Relaxed structures: Ge3SiO8

The amount of Bi in Ge3SiO8 was varied, by putting it in place of one Ge atom (site 2 of 2) in cells of 36 and 24 atoms. In each cell the atoms and the lattice relaxed.

Bi substituting for Ge (site 2 of 2) in Ge3SiO8 (C2/m), 11.1% Bi, spin-polarized, relaxed in PBEsol (VASP):
36
Lattice="-4.4302 2.8908 -4.4693 4.3827 2.894 -4.4201 -0.0269 -5.7913 -4.4489" pbc="T T T"
O -1.302 0.001 -10.397
O 0.764 -1.544 -9.749
O 0.781 1.462 -9.718
Ge -0.064 -0.044 -8.925
Si -0.068 2.789 -8.905
O -0.868 -1.533 -8.07
O -0.914 1.452 -8.099
O 3.499 -1.145 -7.969
O -0.951 4.033 -8.008
O 1.368 -2.872 -7.637
O -3.053 -0.015 -7.602
O 1.241 2.868 -7.614
O 1.214 -0.012 -7.492
O -3.019 -2.876 -7.368
Ge -2.228 1.413 -6.696
Ge 2.09 1.427 -6.732
Ge -2.164 -1.433 -6.607
Ge 2.154 -1.419 -6.642
O 2.945 2.87 -5.97
O -1.288 0.006 -5.846
O -1.316 -2.875 -5.724
O 2.979 0.008 -5.736
O -1.442 2.865 -5.701
O -3.573 1.138 -5.369
O 0.877 -4.039 -5.331
O 0.794 1.526 -5.268
O 0.84 -1.458 -5.239
Si -0.007 -2.795 -4.433
Ge -0.011 0.037 -4.413
Si -0.024 2.892 -4.445
O -0.855 -1.468 -3.62
O -0.839 1.537 -3.589
O 1.227 -0.008 -2.941
Ge -2.215 1.445 -2.235
Ge 2.191 1.447 -2.21
Bi 0 0 0

Bi substituting for Ge (site 2 of 2) in Ge3SiO8 (C2/m), 16.7% Bi, spin-polarized, relaxed in PBEsol (VASP):
{"group": "C2/m", "cell": {"a": 12.485, "b": 5.864, "c": 8.844, "beta": 134.13}, "sites": [["Bi", "2a", 0, 0, 0], ["Ge", "2d", 0, 0.5, 0.5], ["Ge", "4e", 0.25, 0.25, 0], ["Ge", "4f", 0.25, 0.25, 0.5], ["O", "4i", 0.1391, 0, 0.8005], ["O", "4i", 0.1454, 0.5, 0.2946], ["O", "4i", 0.1677, 0.5, 0.8065], ["O", "4i", 0.1741, 0, 0.3324], ["O", "8j", 0.0929, 0.2364, 0.4983], ["O", "8j", 0.1, 0.2934, 0.9985], ["Si", "2b", 0, 0.5, 0], ["Si", "2c", 0, 0, 0.5]]}
